Relaxed structures: MgZrIrAl

The amount of Ga in MgZrIrAl was varied, by putting it in place of one Al atom in cells of 32 and 16 atoms. In each cell the atoms and the lattice relaxed.

MgZrIrAl (F-43m), relaxed in HSE06 (VASP):
{"group": "F-43m", "cell": {"a": 6.404}, "sites": [["Al", "4d", 0.25, 0.25, 0.75], ["Ir", "4b", 0, 0, 0.5], ["Mg", "4a", 0, 0, 0], ["Zr", "4c", 0.25, 0.25, 0.25]]}

Ga substituting for Al in MgZrIrAl (F-43m), 12.5% Ga, relaxed in HSE06 (VASP):
{"group": "F-43m", "cell": {"a": 12.805}, "sites": [["Al", "4b", 0, 0, 0.5], ["Al", "24g", 0.0001, 0.25, 0.25], ["Ga", "4a", 0, 0, 0], ["Ir", "16e", 0.1248, 0.1248, 0.3752], ["Ir", "16e", 0.1261, 0.1261, 0.8739], ["Mg", "16e", 0.1246, 0.1246, 0.1246], ["Mg", "16e", 0.1252, 0.1252, 0.6252], ["Zr", "4c", 0.25, 0.25, 0.25], ["Zr", "4d", 0.25, 0.25, 0.75], ["Zr", "24f", 0, 0, 0.25]]}

Ga substituting for Al in MgZrIrAl (F-43m), 12.5% Ga, relaxed in PBEsol (GPAW):
{"group": "F-43m", "cell": {"a": 12.779}, "sites": [["Al", "4b", 0, 0, 0.5], ["Al", "24g", 0.0002, 0.25, 0.25], ["Ga", "4a", 0, 0, 0], ["Ir", "16e", 0.1248, 0.1248, 0.3752], ["Ir", "16e", 0.1261, 0.1261, 0.8739], ["Mg", "16e", 0.1245, 0.1245, 0.1245], ["Mg", "16e", 0.1251, 0.1251, 0.6251], ["Zr", "4c", 0.25, 0.25, 0.25], ["Zr", "4d", 0.25, 0.25, 0.75], ["Zr", "24f", 0, 0, 0.2499]]}

Ga substituting for Al in MgZrIrAl (F-43m), 12.5% Ga, relaxed in r2SCAN (VASP):
{"group": "F-43m", "cell": {"a": 12.835}, "sites": [["Al", "4b", 0, 0, 0.5], ["Al", "24g", 0.0002, 0.25, 0.25], ["Ga", "4a", 0, 0, 0], ["Ir", "16e", 0.1248, 0.1248, 0.3752], ["Ir", "16e", 0.1262, 0.1262, 0.8738], ["Mg", "16e", 0.1244, 0.1244, 0.1244], ["Mg", "16e", 0.1252, 0.1252, 0.6252], ["Zr", "4c", 0.25, 0.25, 0.25], ["Zr", "4d", 0.25, 0.25, 0.75], ["Zr", "24f", 0, 0, 0.25]]}

Ga substituting for Al in MgZrIrAl (F-43m), 25% Ga, relaxed in HSE06 (VASP):
{"group": "P-43m", "cell": {"a": 6.401}, "sites": [["Al", "3c", 0, 0.5, 0.5], ["Ga", "1a", 0, 0, 0], ["Ir", "4e", 0.2518, 0.2518, 0.2518], ["Mg", "4e", 0.2495, 0.2495, 0.7505], ["Zr", "1b", 0.5, 0.5, 0.5], ["Zr", "3d", 0, 0, 0.5]]}

Ga substituting for Al in MgZrIrAl (F-43m), 25% Ga, relaxed in PBEsol (GPAW):
{"group": "P-43m", "cell": {"a": 6.387}, "sites": [["Al", "3c", 0, 0.5, 0.5], ["Ga", "1a", 0, 0, 0], ["Ir", "4e", 0.2517, 0.2517, 0.2517], ["Mg", "4e", 0.2493, 0.2493, 0.7507], ["Zr", "1b", 0.5, 0.5, 0.5], ["Zr", "3d", 0, 0, 0.5]]}

Ga substituting for Al in MgZrIrAl (F-43m), 25% Ga, relaxed in r2SCAN (VASP):
{"group": "P-43m", "cell": {"a": 6.416}, "sites": [["Al", "3c", 0, 0.5, 0.5], ["Ga", "1a", 0, 0, 0], ["Ir", "4e", 0.2519, 0.2519, 0.2519], ["Mg", "4e", 0.2492, 0.2492, 0.7508], ["Zr", "1b", 0.5, 0.5, 0.5], ["Zr", "3d", 0, 0, 0.5]]}
